Relaxed structures: Ge3N4

Biaxial strain was applied to Ge3N4 in the (0001) plane. Positive strain is tensile. The atoms and the rest of the lattice relaxed, so that the only stress is the imposed one.

Ge3N4 (P63/m), +0.5% biaxial strain in the (0001) plane, relaxed in PBEsol (GPAW):
{"group": "P6_3/m", "cell": {"a": 8.134, "c": 3.091}, "sites": [["Ge", "6h", 0.1699, 0.407, 0.75], ["N", "2d", "1/3", "2/3", 0.75], ["N", "6h", 0.0254, 0.3307, 0.25]]}

Ge3N4 (P63/m), +1% biaxial strain in the (0001) plane, relaxed in PBEsol (GPAW):
{"group": "P6_3/m", "cell": {"a": 8.175, "c": 3.084}, "sites": [["Ge", "6h", 0.1709, 0.4072, 0.75], ["N", "2d", "1/3", "2/3", 0.75], ["N", "6h", 0.0258, 0.331, 0.25]]}

Ge3N4 (P63/m), +1.5% biaxial strain in the (0001) plane, relaxed in PBEsol (GPAW):
{"group": "P6_3/m", "cell": {"a": 8.215, "c": 3.077}, "sites": [["Ge", "6h", 0.1719, 0.4074, 0.75], ["N", "2d", "1/3", "2/3", 0.75], ["N", "6h", 0.0262, 0.3312, 0.25]]}

Ge3N4 (P63/m), +1.5% biaxial strain in the (0001) plane, other dimensions held, relaxed in PBEsol (GPAW):
{"group": "P6_3/m", "cell": {"a": 8.215, "c": 3.098}, "sites": [["Ge", "6h", 0.1721, 0.4071, 0.75], ["N", "2d", "1/3", "2/3", 0.75], ["N", "6h", 0.0271, 0.3313, 0.25]]}
